Relaxed structures: MgSnGe2O6

In MgSnGe2O6, one Ge atom in 8 (site 2 of 2) was replaced by Ga or Bi. All runs used one cell of 40 atoms, in which the atoms and the lattice relaxed.

MgSnGe2O6 (R3), relaxed in r2SCAN:
{"group": "R3", "cell": {"a": 5.031, "c": 19.519}, "sites": [["Ge", "3a", 0, 0, 0.1764], ["Ge", "3a", 0, 0, 0.8435], ["Mg", "3a", 0, 0, 0.5422], ["O", "9b", 0.0001, 0.3369, 0.457], ["O", "9b", 0.0452, 0.7117, 0.8937], ["Sn", "3a", 0, 0, 0.386]]}

MgSnGe2O6 (R3), relaxed in PBEsol (doubtful: it relaxed to a cell whose proportions differ from the given one's by over 8%):
{"group": "R3", "cell": {"a": 5.049, "c": 18.084}, "sites": [["Ge", "3a", 0, 0, 0.1767], ["Ge", "3a", 0, 0, 0.8459], ["Mg", "3a", 0, 0, 0.538], ["O", "9b", 0.0007, 0.338, 0.455], ["O", "9b", 0.0427, 0.7077, 0.9008], ["Sn", "3a", 0, 0, 0.3719]]}

Ga substituting for Ge (site 2 of 2) in MgSnGe2O6 (R3), 1 in 8, relaxed in r2SCAN:
{"group": "R3", "cell": {"a": 10.09, "c": 17.628}, "sites": [["Ga", "3a", 0, 0, 0.1598], ["Ge", "3a", 0, 0, 0.8516], ["Ge", "9b", 0.0014, 0.5013, 0.179], ["Ge", "9b", 0.1633, 0.8273, 0.1807], ["Mg", "3a", 0, 0, 0.5159], ["Mg", "9b", 0.1645, 0.3347, 0.8741], ["O", "9b", 0.0018, 0.6842, 0.5734], ["O", "9b", 0.0022, 0.8215, 0.4558], ["O", "9b", 0.0035, 0.3352, 0.7915], ["O", "9b", 0.0229, 0.1652, 0.2377], ["O", "9b", 0.1517, 0.4846, 0.2337], ["O", "9b", 0.1577, 0.6667, 0.786], ["O", "9b", 0.163, 0.1609, 0.7916], ["O", "9b", 0.1694, 0.0223, 0.9059], ["Sn", "3a", 0, 0, 0.327], ["Sn", "9b", 0.0114, 0.5087, 0.3725]]}

Ga substituting for Ge (site 2 of 2) in MgSnGe2O6 (R3), 1 in 8, relaxed in PBEsol:
{"group": "R3", "cell": {"a": 10.128, "c": 17.111}, "sites": [["Ga", "3a", 0, 0, 0.1619], ["Ge", "3a", 0, 0, 0.8516], ["Ge", "9b", 0.0008, 0.4998, 0.1759], ["Ge", "9b", 0.1645, 0.8297, 0.1819], ["Mg", "3a", 0, 0, 0.5227], ["Mg", "9b", 0.1664, 0.3353, 0.8707], ["O", "9b", 0, 0.3357, 0.7899], ["O", "9b", 0.0004, 0.8244, 0.4552], ["O", "9b", 0.0019, 0.1836, 0.5722], ["O", "9b", 0.0021, 0.825, 0.1193], ["O", "9b", 0.0043, 0.6866, 0.5766], ["O", "9b", 0.0214, 0.1661, 0.241], ["O", "9b", 0.1637, 0.1601, 0.7902], ["O", "9b", 0.1701, 0.0211, 0.909], ["Sn", "3a", 0, 0, 0.3352], ["Sn", "9b", 0.0069, 0.5085, 0.3611]]}

Bi substituting for Ge (site 2 of 2) in MgSnGe2O6 (R3), 1 in 8, spin-polarized, relaxed in r2SCAN:
{"group": "R3", "cell": {"a": 10.256, "c": 17.192}, "sites": [["Bi", "3a", 0, 0, 0.1177], ["Ge", "3a", 0, 0, 0.8593], ["Ge", "9b", 0.0014, 0.4937, 0.1807], ["Ge", "9b", 0.1637, 0.82, 0.1817], ["Mg", "3a", 0, 0, 0.5202], ["Mg", "9b", 0.167, 0.3359, 0.8725], ["O", "9b", 0.0066, 0.3358, 0.1265], ["O", "9b", 0.008, 0.6887, 0.5811], ["O", "9b", 0.0103, 0.8326, 0.4617], ["O", "9b", 0.0275, 0.1647, 0.2285], ["O", "9b", 0.12, 0.6726, 0.7833], ["O", "9b", 0.1536, 0.4831, 0.2414], ["O", "9b", 0.1633, 0.148, 0.795], ["O", "9b", 0.169, 0.0163, 0.9123], ["Sn", "3a", 0, 0, 0.3161], ["Sn", "9b", 0.0442, 0.5427, 0.3642]]}

Bi substituting for Ge (site 2 of 2) in MgSnGe2O6 (R3), 1 in 8, spin-polarized, relaxed in PBEsol:
{"group": "R3", "cell": {"a": 10.295, "c": 16.994}, "sites": [["Bi", "3a", 0, 0, 0.1225], ["Ge", "3a", 0, 0, 0.8579], ["Ge", "9b", 0.0009, 0.4943, 0.1786], ["Ge", "9b", 0.164, 0.8206, 0.1819], ["Mg", "3a", 0, 0, 0.5223], ["Mg", "9b", 0.1672, 0.3353, 0.8728], ["O", "9b", 0.0072, 0.3359, 0.1252], ["O", "9b", 0.0092, 0.6905, 0.5818], ["O", "9b", 0.0093, 0.8341, 0.4601], ["O", "9b", 0.0268, 0.1657, 0.2312], ["O", "9b", 0.1193, 0.6715, 0.7837], ["O", "9b", 0.1527, 0.4838, 0.2428], ["O", "9b", 0.1629, 0.1484, 0.793], ["O", "9b", 0.1697, 0.0174, 0.9129], ["Sn", "3a", 0, 0, 0.322], ["Sn", "9b", 0.0387, 0.5336, 0.361]]}
